Computed properties of Rh2AgSn (Fm-3m)

The starting structure is a calculated one from the Alexandria database (agm001096701).

Structure relaxed by r2SCAN in our DFT code. Relaxed separately: the hybrid HSE06 (our DFT code).

Computing times, on virtual CPUs of a shared AMD EPYC server
Method | k-points | One run
r2SCAN (our DFT code) | 10×10×10 | 22 s on 1 CPU
r2SCAN-L (VASP) | 10×10×10 | not given
SCAN (GPAW) | 10×10×10 | not given
HSE06 (our DFT code) | 8×8×8 | 23 s on 4 CPUs
One run is the wall time to compute the 4-atom cell from scratch, at fixed geometry with those k-points, plus any analysis of its bands, orbitals and charges, which differs between methods.

The plasma energy is the unscreened one, from the bands' slopes on the Fermi surface, which was sampled on a fine grid of its own, and not on the k-mesh. It is not the plasmon's energy, which is shifted by transitions between bands. Among metals that have been measured, Drude fits to optical data mostly come within 10% of such values for simple and noble metals. They are up to about 40% lower for transition metals and their compounds, and lower still for strongly correlated ones. The resistivity is only the part that phonons cause in a perfect, ordered crystal, by the Boltzmann equation with harmonic phonons and no thermal expansion. ABINIT's is scaled to our DFT code's PBEsol plasma energy. In tests, half of 74 compounds measured 1.1 to 2 times r2SCAN's value, or 1.2 to 2.1 times PBEsol's, in part from their defects. A quarter measured more, carbides often several times as much, and a few about a third less than was computed. HSE06 tends to make a metal's bands too wide and its moments too large, so a GGA is often nearer to measurement.

The crystal is cubic, Fm-3m (No. 225), with a = 6.332 Å. Its sites are Rh 8c (1/4, 1/4, 1/4); Ag 4a (0, 0, 0); Sn 4b (0, 0, 1/2).

At 0 K, r2SCAN finds no imaginary vibration in a supercell of 256 atoms.

Property | Method and value
Formation energy (eV/atom) | r2SCAN gives −0.253, HSE06 gives −0.390
Volume per atom (Å³) | r2SCAN gives 15.86, HSE06 gives 15.73
Resistivity from phonons at 300 K (mean over directions), in μΩ cm | r2SCAN gives 5.39
Drude plasma energy (mean over directions), in eV | r2SCAN gives 5.05

It has no band gap in r2SCAN, and the states at the Fermi level are mainly Rh d. It has none in HSE06 either. Local-orbital rev-vdW-DF2 in the program CP2K disagrees on the formation energy, giving −0.091 eV/atom.